Relaxed structures: PbSbO2Cl

In PbSbO2Cl, a fraction x of the Pb atoms was replaced by Sn. Every composition used one cell of 10 atoms with 2 of these sites, and the atoms and the lattice relaxed.

PbSbO2Cl (Cmcm), relaxed in PBEsol (VASP):
{"group": "Cmcm", "cell": {"a": 5.59, "b": 12.078, "c": 5.439}, "sites": [["Cl", "4c", 0, 0.2565, 0.75], ["O", "8e", 0.2281, 0, 0], ["Pb", "4c", 0, 0.3803, 0.25], ["Sb", "4c", 0, 0.0818, 0.25]]}
